Crystal record: Mg3SnTe4 (R-3m)

Mg3SnTe4 was built from Pb3SnTe4 (R-3m; itself made from PbTe by substitution) by replacing Pb by Mg.

How was it computed?
The geometry is from r2SCAN (500 eV cutoff) under symmetry constraints. Single-point runs followed with the hybrid HSE06. Values from PBEsol and the machine-learned potential MACE-MPA-0 follow a separate relaxation.

Computing times, on virtual CPUs of a shared AMD EPYC server
Method | k-points | One run
r2SCAN | 11×11×11 | 96 s on 2 CPUs
PBEsol | 11×11×11 | 1.9 min on 1 CPU
r2SCAN+rVV10 | 11×11×11 | 97 s on 6 CPUs
HSE06 | 6×6×6 | 32 s on 8 CPUs
HSEsol | 6×6×6 | 33 s on 8 CPUs
MACE-MPA-0 | n/a | under 1 s on 1 CPU
One run is the wall time to compute the 8-atom cell from scratch, at fixed geometry with those k-points, plus any analysis of its bands, orbitals and charges, which differs between methods.

Spin-orbit coupling is left out of the properties listed below, though the crystal holds Te. The density of states is a broadened average over interpolated bands, and can be 20% or more from the value at the Fermi level itself.

Where are the atoms?
The crystal is trigonal (R-3m). Its primitive cell in extended XYZ format, in Å:
8
Lattice="2.142 3.7101 0 -2.142 3.7101 0 0 -2.4734 14.0716" pbc="T T T"
Sn 0 2.473 7.036
Te 0 2.473 12.37
Te 0 2.473 1.702
Te 0 0 5.064
Te 0 4.947 9.007
Mg 0 4.947 3.401
Mg 0 0 10.67
Mg 0 0 0

What does the calculation predict?
Property | r2SCAN | HSE06 | PBEsol | MACE-MPA-0
Band gap (eV) | 0.15 | 0.23 | 0.00 | n/a
Formation energy (eV/atom) | −0.789 | n/a | −0.683 | −0.689
Volume per atom (Å³) | 27.96 | n/a | 27.20 | 28.32
Bulk modulus (GPa) | n/a | n/a | n/a | 40
Density of states at E_F (states/eV per atom) | n/a | n/a | 0.06 | n/a
Highest phonon at Γ (cm⁻¹) | 266 | n/a | 264 | 233

What is known of its stability?
At 0 K, r2SCAN finds no imaginary vibration at the zone centre.